Relaxed structures: GaAl2

Films of GaAl2 with (100) faces were cut to different thicknesses. Each has the bulk's composition, and bare surfaces. Indices refer to the conventional cell of the ordered crystal (C2/m). On the cubic axes of the simpler crystal in which Al and Ga aren't told apart, (100) is of the type {111}. The in-plane lattice was held at the bulk's, and all atoms relaxed.

The (100) surface of GaAl2 (C2/m), 14.1 Å film, relaxed in PBEsol (GPAW):
12
Lattice="4.8448 0 0 0 2.9357 0 0 0 24.7203" pbc="T T F"
Ga 0.969 1.468 6.426
Al 3.389 0 6.505
Al 0.186 0 8.822
Al 2.61 1.468 8.823
Ga 1.82 0 11.183
Al 4.249 1.468 11.159
Ga 3.503 0 13.538
Al 1.074 1.468 13.561
Al 0.293 0 15.899
Al 2.714 1.468 15.897
Al 1.934 0 18.215
Ga 4.355 1.468 18.294

The (100) surface of GaAl2 (C2/m), 21.1 Å film, relaxed in PBEsol (GPAW):
18
Lattice="4.8448 0 0 0 2.9357 0 0 0 31.7606" pbc="T T F"
Ga 0.985 1.468 6.406
Al 3.413 0 6.485
Al 0.228 0 8.797
Al 2.644 1.468 8.796
Ga 1.852 0 11.131
Al 4.282 1.468 11.13
Ga 3.562 0 13.502
Al 1.142 1.468 13.541
Al 0.357 0 15.863
Al 2.783 1.468 15.897
Al 1.999 0 18.22
Ga 4.423 1.468 18.259
Al 3.703 0 20.63
Ga 1.288 1.468 20.629
Al 0.496 0 22.964
Al 2.912 1.468 22.963
Al 4.572 1.468 25.276
Ga 2.155 0 25.355
